Relaxed structures: BaCu2PAs

In BaCu2PAs, every Cu atom was replaced by Co, Ni, Ag or Au. Each began in the structure of BaCu2PAs, and the atoms and the lattice relaxed within its symmetry.

BaAg2PAs (I4mm), relaxed in PBEsol (VASP):
{"group": "I4mm", "cell": {"a": 4.472, "c": 10.815}, "sites": [["Ag", "4b", 0, 0.5, 0.2439], ["As", "2a", 0, 0, 0.3918], ["Ba", "2a", 0, 0, 0.9979], ["P", "2a", 0, 0, 0.6225]]}

BaAg2PAs (I4mm), held on the lattice of BaCu2PAs, relaxed in PBEsol (VASP):
{"group": "I4mm", "cell": {"a": 4.086, "c": 11.567}, "sites": [["Ag", "4b", 0, 0.5, 0.2456], ["As", "2a", 0, 0, 0.3897], ["Ba", "2a", 0, 0, 0.0024], ["P", "2a", 0, 0, 0.6166]]}
